Crystal record: Ru2CuAl (P4/mmm)

Ru2CuAl was modelled from Pt2CuAl (P4/mmm) by replacing Pt by Ru.

VASP relaxed the cell in r2SCAN, with PBE PAW potentials (Al, Cu, Ru_pv), a 500 eV cutoff, Gaussian smearing of 0.1 eV. That geometry also served for the hybrid HSE06 (VASP) and PBEsol+SOC (VASP). A copy was also relaxed with PBEsol (VASP).

Computing times, on virtual CPUs of a shared Intel Xeon server
Method | k-points | One run
r2SCAN (VASP) | 9×9×12 | not given
r2SCAN (GPAW) | 9×9×12 | 1.9 min on 6 CPUs
PBEsol (VASP) | 9×9×12 | not given
PBEsol+SOC (VASP) | 9×9×12 | not given
rSCAN (GPAW) | 9×9×12 | 4.5 min on 2 CPUs
HSE06 (VASP) | 8×8×10 | not given
RPA@r2SCAN (VASP) | n/a | not given
One run is the wall time to compute the 4-atom cell from scratch, at fixed geometry with those k-points, plus any analysis of its bands, orbitals and charges, which differs between methods. HSE06 (VASP) takes its exact exchange from every second k-point along each axis. The RPA's time for a cell covers about twenty starts of its program, on the primitive cell and several k-meshes, which count as one run.

The Fermi velocity is from interpolated bands, which at times puts it 10 to 20% too low. HSE06 tends to make a metal's bands too wide and its moments too large, so a GGA is often nearer to measurement. The density of states is a broadened average over interpolated bands, and can be 20% or more from the value at the Fermi level itself.

{"space_group": "P4/mmm (No. 123)", "abc_angstrom": [4.162, 4.162, 2.98], "angles": [90, 90, 90], "sites": [["Al", "1c", 0.5, 0.5, 0], ["Cu", "1a", 0, 0, 0], ["Ru", "2e", 0, 0.5, 0.5]]}

Property | Method and value
Formation energy (eV/atom) | r2SCAN gives −0.160, PBEsol gives −0.108
Volume per atom (Å³) | r2SCAN gives 12.90, PBEsol gives 12.77
Bulk modulus (GPa) | r2SCAN gives 232, PBEsol gives 233
Density of states at E_F (states/eV per atom) | r2SCAN gives 0.77, HSE06 gives 0.44, PBEsol gives 0.83, PBEsol+SOC gives 0.85
Shear modulus (GPa) | r2SCAN gives 112, PBEsol gives 110
Debye temperature from elasticity (K) | r2SCAN gives 489, PBEsol gives 484
Highest phonon at Γ (cm⁻¹) | PBEsol gives 353
Mean Fermi velocity (10⁵ m/s) | r2SCAN gives 4.0, HSE06 gives 6.5, PBEsol gives 3.9

It has no band gap in r2SCAN, and the states at the Fermi level are mainly Ru d. It has none in HSE06 either. With 12×12×16 k-points in place of 9×9×12, r2SCAN gives a mean Fermi velocity of 4.4 × 10⁵ m/s.

At 0 K, PBEsol finds no imaginary vibration at the zone centre, though the machine-learned potential PET-OMat-S finds it unstable, with imaginary vibration in a supercell of 64 atoms (down to 33i cm⁻¹). The RPA's numerical error is about 5 meV per atom in a crystal with a clear gap and 15 in one without, or at times three times that, so it doesn't resolve smaller differences. In RPA@r2SCAN (VASP), at the r2SCAN geometry, this crystal's formation energy from the elements is −0.106 eV/atom.